Computed properties of ZnPbHg4S2Se4 (Cm)

This crystal was derived from CdHg2SSe2 (Cmc21) by replacing 50% of the Cd by Zn in an ordered pattern, then replacing Cd by Pb.

HSE06: hybrid DFT (VASP), gave the structure
r2SCAN: meta-GGA DFT (VASP), relaxed for itself
PET-OMat-S: machine-learned potential, relaxed for itself

Computing times, on virtual CPUs of a shared Intel Xeon server
Method | k-points | One run
HSE06 (VASP) | 2×2×2 | not given
r2SCAN (VASP) | 4×4×4 | not given
TASK (GPAW) | 4×4×4 | 8.8 min on 8 CPUs
r2SCAN0 (VASP) | 3×3×2 | not given
PET-OMat-S | n/a | under 1 s on 1 CPU
One run is the wall time to compute the 12-atom cell from scratch, at fixed geometry with those k-points, plus any analysis of its bands, orbitals and charges, which differs between methods. Semilocal runs correct the energies, forces and stresses of HSE06 (VASP) for a coarse k-mesh, and a single run's time leaves them out.

Spin-orbit coupling is left out of the properties listed below, though the crystal holds Hg and Pb. The formation energy's elemental references include the S8 molecule. The HSE06 k-mesh is coarse, which can put its gap about 0.1 eV off.

The crystal is monoclinic (Cm). Its primitive cell in extended XYZ format, in Å:
12
Lattice="-0.0536 -6.3924 -3.7109 0.0536 -6.3924 3.7109 -7.2002 0 -0.0879" pbc="T T T"
S -6.005 -6.392 1.378
S -3.135 -6.392 -1.166
Se -2.685 -8.392 2.315
Se -6.282 -10.599 1.098
Se -2.685 -4.393 2.315
Se -6.282 -2.186 1.098
Zn -3.674 -6.392 1.134
Pb -0.187 -6.392 -0.989
Hg -0.004 -8.443 2.424
Hg -3.585 -10.668 1.173
Hg -0.004 -4.342 2.424
Hg -3.585 -2.116 1.173

Property | Method and value
Band gap (eV) | HSE06 gives 1.11, r2SCAN gives 0.69
Formation energy (eV/atom) | HSE06 gives −0.377, r2SCAN gives −0.355, PET-OMat-S gives −0.287
Volume per atom (Å³) | HSE06 gives 28.46, r2SCAN gives 28.33, PET-OMat-S gives 29.48
Bulk modulus (GPa) | PET-OMat-S gives 42

In HSE06 the gap is indirect. r2SCAN0 typically makes a semiconductor's gap 0.7 eV too wide. The hybrid r2SCAN0 in the program VASP disagrees on the band gap, giving 1.79 eV.

At 0 K, PET-OMat-S finds no imaginary vibration at the zone centre.